Relaxed structures: TiN

Films of TiN with (110) faces were cut to different thicknesses. Each has the bulk's composition, and bare surfaces. The in-plane lattice was held at the bulk's, and all atoms relaxed.

The (110) surface of TiN (Fm-3m), 5.9 Å film, relaxed in LDA (VASP):
8
Lattice="4.1765 0 0 0 2.9532 0 0 0 17.4298" pbc="T T F"
N 2.088 1.477 6.533
Ti 0 1.477 6.666
N 0 0 7.937
Ti 2.088 0 7.913
Ti 0 1.477 9.517
N 2.088 1.477 9.492
Ti 2.088 0 10.764
N 0 0 10.897

The (110) surface of TiN (Fm-3m), 7.4 Å film, relaxed in LDA (VASP):
10
Lattice="4.1765 0 0 0 2.9532 0 0 0 18.9064" pbc="T T F"
N 2.088 1.477 6.536
Ti 0 1.477 6.68
Ti 2.088 0 7.884
N 0 0 7.962
Ti 0 1.477 9.453
N 2.088 1.477 9.453
N 0 0 10.944
Ti 2.088 0 11.022
Ti 0 1.477 12.227
N 2.088 1.477 12.371

The (110) surface of TiN (Fm-3m), 8.9 Å film, relaxed in LDA (VASP):
12
Lattice="4.1765 0 0 0 2.9532 0 0 0 20.383" pbc="T T F"
N 2.088 1.477 6.532
Ti 0 1.477 6.667
Ti 2.088 0 7.894
N 0 0 7.961
Ti 0 1.477 9.433
N 2.088 1.477 9.46
N 0 0 10.923
Ti 2.088 0 10.95
N 2.088 1.477 12.422
Ti 0 1.477 12.489
Ti 2.088 0 13.716
N 0 0 13.851

The (110) surface of TiN (Fm-3m), 10.3 Å film, relaxed in LDA (VASP):
14
Lattice="4.1765 0 0 0 2.9532 0 0 0 21.8596" pbc="T T F"
N 2.088 1.477 6.534
Ti 0 1.477 6.662
Ti 2.088 0 7.908
N 0 0 7.954
Ti 0 1.477 9.431
N 2.088 1.477 9.468
N 0 0 10.93
Ti 2.088 0 10.93
Ti 0 1.477 12.428
N 2.088 1.477 12.392
N 0 0 13.905
Ti 2.088 0 13.952
Ti 0 1.477 15.198
N 2.088 1.477 15.326
